Relaxed structures: InGa2AlP4

Films of InGa2AlP4 with (010) faces were cut to different thicknesses. Each has the bulk's composition, and bare surfaces. Indices refer to the conventional cell of the ordered crystal (Cm). The in-plane lattice was held at the bulk's, and all atoms relaxed.

InGa2AlP4 (Cm), relaxed in PBE (VASP):
{"group": "Cm", "cell": {"a": 13.165, "b": 3.966, "c": 6.89, "beta": 99.95}, "sites": [["Al", "2a", 0.4974, 0, 0.4948], ["Ga", "2a", 0.0024, 0, 0.0062], ["Ga", "2a", 0.2498, 0.5, 0.25], ["In", "2a", 0.2508, 0, 0.7502], ["P", "2a", 0.18, 0.5, 0.5433], ["P", "2a", 0.1863, 0, 0.077], ["P", "2a", 0.4349, 0.5, 0.3127], ["P", "2a", 0.4484, 0, 0.8158]]}

The (010) surface of InGa2AlP4 (Cm), 4.0 Å film, relaxed in PBE (VASP):
16
Lattice="6.8899 0 0 -2.2744 12.9671 0 0 0 14.9829" pbc="T T F"
P -1.185 8.706 6.23
P 3.274 12.192 6.247
P 3.18 2.283 6.256
P 0.977 5.507 6.468
Al 3.582 0.148 7.134
In 3.644 9.855 7.147
Ga 1.337 3.323 7.27
Ga -0.946 6.613 7.268
Ga 0.191 0.13 7.715
Ga 0.2 9.806 7.713
In 4.781 3.371 7.836
Al 2.445 6.631 7.849
P -0.16 11.991 8.514
P 4.411 5.708 8.736
P 2.042 8.767 8.727
P -0.048 2.222 8.753

The (010) surface of InGa2AlP4 (Cm), 5.9 Å film, relaxed in PBE (VASP):
24
Lattice="6.8899 0 0 -2.2744 12.9671 0 0 0 16.9659" pbc="T T F"
P 3.32 2.352 6.194
P -0.958 8.877 6.295
P 3.419 12.337 6.324
P 1.175 5.627 6.366
In 3.632 9.848 6.741
Al 3.547 0.13 6.893
Ga 1.314 3.335 6.862
Ga -0.893 6.611 6.896
P -0.07 2.289 8.483
In 4.382 3.107 8.483
P 4.449 5.692 8.483
Al 2.111 6.335 8.483
P 2.101 8.732 8.483
Ga -0.135 9.577 8.483
P -0.158 12.027 8.483
Ga 4.415 12.855 8.483
Al 3.547 0.13 10.073
Ga 1.314 3.335 10.104
Ga -0.893 6.611 10.07
In 3.632 9.848 10.225
P 1.175 5.627 10.6
P 3.419 12.337 10.641
P -0.958 8.877 10.671
P 3.32 2.352 10.772

The (010) surface of InGa2AlP4 (Cm), 7.9 Å film, relaxed in PBE (VASP):
32
Lattice="6.8899 0 0 -2.2744 12.9671 0 0 0 18.9488" pbc="T T F"
P 3.313 2.348 6.148
P -0.964 8.875 6.258
P 3.449 12.348 6.344
P 1.154 5.619 6.383
In 3.68 9.876 6.859
Al 3.608 0.178 6.983
Ga 1.365 3.351 6.971
Ga -0.876 6.647 6.995
In 4.484 3.169 8.296
Ga -0.075 9.642 8.343
Al 2.159 6.377 8.402
Ga 4.529 12.912 8.399
P 4.478 5.727 8.524
P 2.126 8.759 8.513
P -0.086 12.058 8.519
P -0.002 2.332 8.576
P 3.263 2.276 10.436
P 1.051 5.574 10.43
P -1.139 8.816 10.373
P 3.341 12.211 10.424
Al 1.022 12.861 10.547
Ga 1.063 3.159 10.606
Ga 5.666 6.429 10.55
In 3.347 9.652 10.652
Ga 0.262 0.164 11.954
Al 2.47 6.662 11.966
Ga 0.228 9.834 11.978
In 4.817 3.393 12.09
P 4.586 5.864 12.605
P 0.017 12.103 12.565
P 0.173 2.392 12.691
P 2.176 8.832 12.801

The (010) surface of InGa2AlP4 (Cm), 9.9 Å film, relaxed in PBE (VASP):
40
Lattice="6.8899 0 0 -2.2744 12.9671 0 0 0 20.9318" pbc="T T F"
P 3.347 2.366 6.155
P -0.924 8.901 6.296
P 1.195 5.64 6.396
P 3.465 12.38 6.359
In 3.705 9.905 6.802
Ga 1.39 3.365 6.936
Al 3.614 0.19 6.975
Ga -0.838 6.664 6.988
In 4.485 3.173 8.341
Al 2.186 6.385 8.434
P 2.134 8.762 8.418
Ga -0.066 9.645 8.416
Ga 4.519 12.918 8.446
P 0 2.337 8.511
P 4.503 5.735 8.506
P -0.094 12.062 8.503
P 3.285 2.303 10.466
Ga 1.077 3.194 10.466
P 1.117 5.606 10.466
Ga 5.728 6.447 10.466
P -1.077 8.85 10.466
In 3.379 9.66 10.466
P 3.369 12.237 10.466
Al 1.04 12.884 10.466
P 0 2.337 12.42
P 4.503 5.735 12.426
P -0.094 12.062 12.429
Al 2.186 6.385 12.498
P 2.134 8.762 12.513
Ga -0.066 9.645 12.516
Ga 4.519 12.918 12.486
In 4.485 3.173 12.591
Ga -0.838 6.664 13.944
Al 3.614 0.19 13.957
Ga 1.39 3.365 13.996
In 3.705 9.905 14.13
P 1.195 5.64 14.536
P -0.924 8.901 14.635
P 3.465 12.38 14.573
P 3.347 2.366 14.777
